Relaxed structures: CaNi4Sb2

In CaNi4Sb2, every Ca atom was replaced by Li, Mg, La or Eu. Each began in the structure of CaNi4Sb2, and the atoms and the lattice relaxed within its symmetry.

CaNi4Sb2 (R-3m), unstable to distortion according to a learned potential, relaxed in r2SCAN (VASP):
{"group": "R-3m", "cell": {"a": 4.129, "c": 24.269}, "sites": [["Ca", "3a", 0, 0, 0], ["Ni", "6c", 0, 0, 0.144], ["Ni", "6c", 0, 0, 0.4502], ["Sb", "6c", 0, 0, 0.2477]]}

CaNi4Sb2 (R-3m), unstable to distortion according to a learned potential, relaxed in HISS (our DFT code):
{"group": "R-3m", "cell": {"a": 4.119, "c": 24.092}, "sites": [["Ca", "3a", 0, 0, 0], ["Ni", "6c", 0, 0, 0.1425], ["Ni", "6c", 0, 0, 0.4484], ["Sb", "6c", 0, 0, 0.2456]]}

CaNi4Sb2 (R-3m), unstable to distortion according to a learned potential, relaxed in HSE06 (our DFT code):
{"group": "R-3m", "cell": {"a": 4.132, "c": 24.153}, "sites": [["Ca", "3a", 0, 0, 0], ["Ni", "6c", 0, 0, 0.1429], ["Ni", "6c", 0, 0, 0.4487], ["Sb", "6c", 0, 0, 0.2465]]}

LiNi4Sb2 (R-3m), unstable to distortion according to a learned potential, relaxed in r2SCAN (VASP):
{"group": "R-3m", "cell": {"a": 4.053, "c": 23.509}, "sites": [["Li", "3a", 0, 0, 0], ["Ni", "6c", 0, 0, 0.1462], ["Ni", "6c", 0, 0, 0.45], ["Sb", "6c", 0, 0, 0.2541]]}

LiNi4Sb2 (R-3m), unstable to distortion according to a learned potential, relaxed in HISS (our DFT code) (doubtful: it relaxed to a cell whose proportions differ from the given one's by over 8%):
{"group": "R-3m", "cell": {"a": 4.148, "c": 21.104}, "sites": [["Li", "3a", 0, 0, 0], ["Ni", "6c", 0, 0, 0.1368], ["Ni", "6c", 0, 0, 0.4394], ["Sb", "6c", 0, 0, 0.2524]]}

LiNi4Sb2 (R-3m), unstable to distortion according to a learned potential, relaxed in HSE06 (our DFT code):
{"group": "R-3m", "cell": {"a": 4.147, "c": 21.404}, "sites": [["Li", "3a", 0, 0, 0], ["Ni", "6c", 0, 0, 0.1385], ["Ni", "6c", 0, 0, 0.4416], ["Sb", "6c", 0, 0, 0.2539]]}

MgNi4Sb2 (R-3m), unstable to distortion according to a learned potential, relaxed in r2SCAN (VASP):
{"group": "R-3m", "cell": {"a": 4.095, "c": 23.12}, "sites": [["Mg", "3a", 0, 0, 0], ["Ni", "6c", 0, 0, 0.1446], ["Ni", "6c", 0, 0, 0.4491], ["Sb", "6c", 0, 0, 0.2542]]}

MgNi4Sb2 (R-3m), unstable to distortion according to a learned potential, relaxed in HSE06 (our DFT code) (doubtful: it relaxed to a cell whose proportions differ from the given one's by over 8%):
{"group": "R-3m", "cell": {"a": 4.225, "c": 21.177}, "sites": [["Mg", "3a", 0, 0, 0], ["Ni", "6c", 0, 0, 0.1343], ["Ni", "6c", 0, 0, 0.4416], ["Sb", "6c", 0, 0, 0.2511]]}

LaNi4Sb2 (R-3m), unstable to distortion according to a learned potential, relaxed in r2SCAN (VASP):
{"group": "R-3m", "cell": {"a": 4.208, "c": 24.053}, "sites": [["La", "3a", 0, 0, 0], ["Ni", "6c", 0, 0, 0.1408], ["Ni", "6c", 0, 0, 0.4472], ["Sb", "6c", 0, 0, 0.2444]]}

LaNi4Sb2 (R-3m), unstable to distortion according to a learned potential, relaxed in HISS (our DFT code):
{"group": "R-3m", "cell": {"a": 4.199, "c": 23.804}, "sites": [["La", "3a", 0, 0, 0], ["Ni", "6c", 0, 0, 0.1387], ["Ni", "6c", 0, 0, 0.4443], ["Sb", "6c", 0, 0, 0.2424]]}

LaNi4Sb2 (R-3m), unstable to distortion according to a learned potential, relaxed in HSE06 (our DFT code):
{"group": "R-3m", "cell": {"a": 4.213, "c": 23.856}, "sites": [["La", "3a", 0, 0, 0], ["Ni", "6c", 0, 0, 0.1391], ["Ni", "6c", 0, 0, 0.4447], ["Sb", "6c", 0, 0, 0.2432]]}

EuNi4Sb2 (R-3m), spin-polarized, relaxed in HISS (our DFT code):
{"group": "R-3m", "cell": {"a": 4.141, "c": 24.911}, "sites": [["Eu", "3a", 0, 0, 0], ["Ni", "6c", 0, 0, 0.1438], ["Ni", "6c", 0, 0, 0.4492], ["Sb", "6c", 0, 0, 0.2441]]}

EuNi4Sb2 (R-3m), spin-polarized, relaxed in HSE06 (our DFT code) (doubtful):
{"group": "R-3m", "cell": {"a": 4.198, "c": 24.693}, "sites": [["Eu", "3a", 0, 0, 0], ["Ni", "6c", 0, 0, 0.142], ["Ni", "6c", 0, 0, 0.4489], ["Sb", "6c", 0, 0, 0.244]]}
